Tetragonal BAl2N2As from first principles

BAl2N2As was derived from GaAl2N2As (I-4m2; itself made from AlN by substitution) by replacing Ga by B.

Method
LDA: plane-wave DFT (Quantum ESPRESSO), gave the structure
PET-OMAD-S: machine-learned potential, relaxed for itself

Computing times, on virtual CPUs of a shared server
Method | k-points | One run
LDA (Quantum ESPRESSO) | 11×11×11 | 1.8 min on 2 CPUs
PET-OMAD-S | n/a | under 1 s on 1 CPU
One run is the wall time to compute the 6-atom cell from scratch, at fixed geometry with those k-points, plus any analysis of its bands, orbitals and charges, which differs between methods.

The cell's proportions changed by 54% as it relaxed. A machine-learned potential finds that this structure, once disturbed, distorts and gains at least 73 meV per atom. The density of states is a broadened average over interpolated bands, and can be 20% or more from the value at the Fermi level itself.

Structure
The crystal is tetragonal (I-4m2). Its primitive cell in extended XYZ format, in Å:
6
Lattice="0 -2.7631 0 -2.7631 0 0 1.3815 -1.3815 -9.1786" pbc="T T T"
N -1.382 -2.763 -0.848
N -1.382 -2.763 -8.331
Al -1.382 -1.382 -7.086
Al 0 -2.763 -2.093
B -1.382 -1.382 0
As 0 -1.382 -4.589

Properties
Property | Method and value
Formation energy (eV/atom) | LDA gives −0.583, PET-OMAD-S gives −0.465
Volume per atom (Å³) | LDA gives 11.68, PET-OMAD-S gives 11.75
Density of states at E_F (states/eV per atom) | LDA gives 0.30

It has no band gap in LDA.

Stability
At 0 K, local-orbital rev-vdW-DF2 in the program CP2K finds it unstable, with imaginary vibration at the zone centre (down to 140i cm⁻¹).